Relaxed structures: SiO2

Films of SiO2 with (0001) faces were cut to different thicknesses. Each has the bulk's composition, and bare surfaces. The in-plane lattice was held at the bulk's, and all atoms relaxed.

The (0001) surface of SiO2 (P3221), 12.7 Å film, relaxed in PBEsol (VASP):
21
Lattice="4.9585 0 0 -2.4793 4.2942 0 0 0 25.2112" pbc="T T F"
O -1.392 2.746 6.693
Si -0.604 3.754 7.522
O 1.421 0.942 7.921
O 0.819 3.513 8.277
Si 1.432 2.171 8.966
O 2.907 2.504 9.594
O 0.441 1.762 10.208
Si -1.051 2.008 10.795
O 3.351 0.631 11.44
O -1.016 3.157 11.944
Si 2.41 0 12.606
O 1.463 1.137 13.267
O 0.872 3.663 13.771
Si 1.429 2.286 14.417
O 2.92 2.532 15.004
O 0.428 1.79 15.617
Si -1.047 2.123 16.245
O 3.298 0.782 16.934
O -1.058 3.352 17.29
Si 1.875 0.541 17.689
O 1.087 1.549 18.518

The (0001) surface of SiO2 (P3221), 16.4 Å film, relaxed in PBEsol (VASP):
27
Lattice="4.9585 0 0 -2.4793 4.2942 0 0 0 28.8461" pbc="T T F"
O -1.409 2.859 6.688
Si -0.623 3.868 7.518
O 1.402 1.057 7.917
O 0.799 3.626 8.277
Si 1.411 2.283 8.963
O 2.886 2.616 9.591
O 0.419 1.871 10.203
Si -1.073 2.114 10.79
O 3.328 0.734 11.429
O -1.037 3.257 11.946
Si 2.394 0.102 12.6
O 1.454 1.241 13.265
O 0.861 3.763 13.758
Si 1.372 2.376 14.423
O 2.828 2.627 15.088
O 0.348 1.879 15.582
Si -1.109 2.124 16.247
O 3.339 0.73 16.9
O -1.028 3.249 17.418
Si 2.368 0.128 18.056
O 1.411 1.298 18.643
O 0.823 3.808 19.255
Si 1.272 2.363 19.883
O 2.741 2.505 20.569
O 0.214 1.742 20.929
Si 3.661 1.394 21.328
O 3.18 0.209 22.158
